Computed properties of V2Ta2Mo3 (C2/m)

This crystal was built from V2W2Mo3 (C2/m) by replacing W by Ta.

The geometry is from r2SCAN (VASP, 500 eV cutoff) under symmetry constraints. Single-point runs followed with the hybrid HSE06 (VASP). Values from PBEsol (VASP) and the machine-learned potential PET-MAD-S 1.6 follow a separate relaxation.

Computing times, on virtual CPUs of a shared Intel Xeon server
Method | k-points | One run
r2SCAN (VASP) | 10×10×8 | 3.1 min on 8 CPUs
PBEsol (VASP) | 10×10×8 | 3 min on 4 CPUs
LAK (VASP) | 10×10×8 | 9.1 min on 4 CPUs
SCAN+rVV10 (VASP) | 10×10×8 | 4 min on 12 CPUs
HSE06 (VASP) | 8×8×6 | 2.1 h on 16 CPUs
PET-MAD-S 1.6 | n/a | under 1 s on 1 CPU
One run is the wall time to compute the 7-atom cell from scratch, at fixed geometry with those k-points, plus any analysis of its bands, orbitals and charges, which differs between methods. HSE06 (VASP) takes its exact exchange from every second k-point along each axis.

HSE06 tends to make a metal's bands too wide and its moments too large, so a GGA is often nearer to measurement. The density of states is a broadened average over interpolated bands, and can be 20% or more from the value at the Fermi level itself.

The crystal is monoclinic (C2/m). Its primitive cell in extended XYZ format, in Å:
7
Lattice="2.1996 4.7603 -0.0633 -2.1996 4.7603 -0.0633 0 -0.588 5.2455" pbc="T T T"
V 0 2.57 0.768
V 0 6.363 4.351
Mo 0 0 0
Mo 0 1.002 3.032
Mo 0 7.93 2.086
Ta 0 3.616 3.731
Ta 0 5.317 1.388

Property | r2SCAN | HSE06 | PBEsol | PET-MAD-S 1.6
Formation energy (eV/atom) | −0.114 | n/a | −0.105 | −0.139
Volume per atom (Å³) | 15.67 | n/a | 15.30 | 15.76
Bulk modulus (GPa) | n/a | n/a | n/a | 181
Density of states at E_F (states/eV per atom) | 0.73 | 0.51 | 0.77 | n/a

It has no band gap in r2SCAN, and the states at the Fermi level are mainly V d, Mo d and Ta d. It has none in HSE06 either.

At 0 K, PET-MAD-S 1.6 finds no imaginary vibration in a supercell of 56 atoms.